Crystal record: Nb4WC2N3 (P3m1)

The starting structure is that of NbN (P-6m2), with 1/5 of the Nb replaced by W and 2/5 of the N replaced by C in one ordered arrangement.

Structure relaxed by r2SCAN in our DFT code. Relaxed separately: PBEsol (our DFT code).

Computing times, on virtual CPUs of a shared AMD EPYC server
Method | k-points | One run
r2SCAN (our DFT code) | 13×13×3 | 64 s on 1 CPU
PBEsol (our DFT code) | 13×13×3 | 33 s on 1 CPU
mBEEF (VASP) | 13×13×3 | not given
SCAN (GPAW) | 13×13×3 | not given
HSE06 (our DFT code) | 12×12×3 | 48 s on 6 CPUs
One run is the wall time to compute the 10-atom cell from scratch, at fixed geometry with those k-points, plus any analysis of its bands, orbitals and charges, which differs between methods.

The formation energy's elemental references include diamond-cubic C. The resistivity is only the part that phonons cause in a perfect, ordered crystal, by the Boltzmann equation with harmonic phonons and no thermal expansion. In tests, half of 74 compounds measured 1.1 to 2 times r2SCAN's value, or 1.2 to 2.1 times PBEsol's, in part from their defects. A quarter measured more, carbides often several times as much, and a few about a third less than was computed. Spin-orbit coupling is left out, and can matter with W: in tests with Ta, W, Re, Ir and Pt, leaving it out put the resistivity 4 to 36% low. The mean over directions is the inverse of the mean conductivity, and is near a polycrystal's value.

The crystal is trigonal (P3m1). Its primitive cell in extended XYZ format, in Å:
10
Lattice="2.9684 0 0 -1.4842 2.5707 0 0 0 14.3819" pbc="T T T"
C 1.484 0.857 0.049
C 1.484 0.857 11.47
N 1.484 0.857 3.025
N 1.484 0.857 5.681
N 1.484 0.857 8.549
Nb 0 0 1.423
Nb 0 0 7.182
Nb 0 0 10.077
Nb 0 0 12.937
W 0 0 4.326

Property | r2SCAN | PBEsol
Formation energy (eV/atom) | −0.749 | −0.748
Volume per atom (Å³) | 10.97 | 10.76
Resistivity from phonons at 300 K (mean over directions), in μΩ cm | 39.7 | 35.1
Bulk modulus (GPa) | n/a | 326

It has no band gap in r2SCAN, and the states at the Fermi level are mainly Nb d. It has none in HSE06 either. The machine-learned potential SevenNet-0 disagrees on the formation energy, giving −0.457 eV/atom.

At 0 K, r2SCAN finds no imaginary vibration in a supercell of 500 atoms, though the machine-learned potential SevenNet-0 finds it unstable, with imaginary vibration in a supercell of 40 atoms (down to 36i cm⁻¹).